Relaxed structures: Hf2TiVO8

Biaxial strain was applied to Hf2TiVO8 in the (010) plane. Positive strain is tensile. Indices refer to the conventional cell of the ordered crystal (Pm). The atoms and the rest of the lattice relaxed, so that the only stress is the imposed one.

Hf2TiVO8 (Pm), +0.75% biaxial strain in the (010) plane, spin-polarized, relaxed in PBEsol (GPAW):
{"group": "Pm", "cell": {"a": 6.223, "b": 3.819, "c": 9.309, "beta": 92.15}, "sites": [["Hf", "1a", 0.4851, 0, 0.1491], ["Hf", "1b", 0.5171, 0.5, 0.8538], ["O", "1a", 0.014, 0, 0.5756], ["O", "1a", 0.2324, 0, 0.2763], ["O", "1a", 0.5611, 0, 0.9262], ["O", "1a", 0.749, 0, 0.262], ["O", "1b", 0.2532, 0.5, 0.7377], ["O", "1b", 0.438, 0.5, 0.078], ["O", "1b", 0.7664, 0.5, 0.7288], ["O", "1b", 0.9814, 0.5, 0.4167], ["Ti", "1b", 0.0044, 0.5, 0.625], ["V", "1a", 0.9979, 0, 0.3708]]}

Hf2TiVO8 (Pm), +1.5% biaxial strain in the (010) plane, spin-polarized, relaxed in PBEsol (GPAW):
{"group": "Pm", "cell": {"a": 6.269, "b": 3.796, "c": 9.378, "beta": 92.15}, "sites": [["Hf", "1a", 0.4844, 0, 0.1499], ["Hf", "1b", 0.5179, 0.5, 0.853], ["O", "1a", 0.0161, 0, 0.5744], ["O", "1a", 0.2301, 0, 0.2749], ["O", "1a", 0.5622, 0, 0.9273], ["O", "1a", 0.7474, 0, 0.2622], ["O", "1b", 0.2543, 0.5, 0.7379], ["O", "1b", 0.4372, 0.5, 0.0768], ["O", "1b", 0.768, 0.5, 0.7297], ["O", "1b", 0.98, 0.5, 0.4179], ["Ti", "1b", 0.0054, 0.5, 0.6264], ["V", "1a", 0.997, 0, 0.3697]]}

Hf2TiVO8 (Pm), +2.25% biaxial strain in the (010) plane, spin-polarized, relaxed in PBEsol (GPAW):
{"group": "Pm", "cell": {"a": 6.315, "b": 3.774, "c": 9.447, "beta": 92.15}, "sites": [["Hf", "1a", 0.4843, 0, 0.1507], ["Hf", "1b", 0.5182, 0.5, 0.8522], ["O", "1a", 0.0175, 0, 0.5733], ["O", "1a", 0.2288, 0, 0.2741], ["O", "1a", 0.5628, 0, 0.9281], ["O", "1a", 0.7467, 0, 0.2621], ["O", "1b", 0.2546, 0.5, 0.7383], ["O", "1b", 0.4369, 0.5, 0.0758], ["O", "1b", 0.7688, 0.5, 0.7301], ["O", "1b", 0.979, 0.5, 0.4189], ["Ti", "1b", 0.0058, 0.5, 0.6276], ["V", "1a", 0.9966, 0, 0.3687]]}

Hf2TiVO8 (Pm), +2.25% biaxial strain in the (010) plane, other dimensions held, spin-polarized, relaxed in PBEsol (GPAW):
{"group": "Pm", "cell": {"a": 6.315, "b": 3.841, "c": 9.447, "beta": 92.15}, "sites": [["Hf", "1a", 0.488, 0, 0.1507], ["Hf", "1b", 0.5144, 0.5, 0.8522], ["O", "1a", 0.0098, 0, 0.5736], ["O", "1a", 0.2314, 0, 0.273], ["O", "1a", 0.5466, 0, 0.9249], ["O", "1a", 0.7503, 0, 0.2635], ["O", "1b", 0.2509, 0.5, 0.7369], ["O", "1b", 0.4534, 0.5, 0.079], ["O", "1b", 0.7662, 0.5, 0.7311], ["O", "1b", 0.9866, 0.5, 0.4188], ["Ti", "1b", 0.0027, 0.5, 0.6264], ["V", "1a", 0.9996, 0, 0.3699]]}
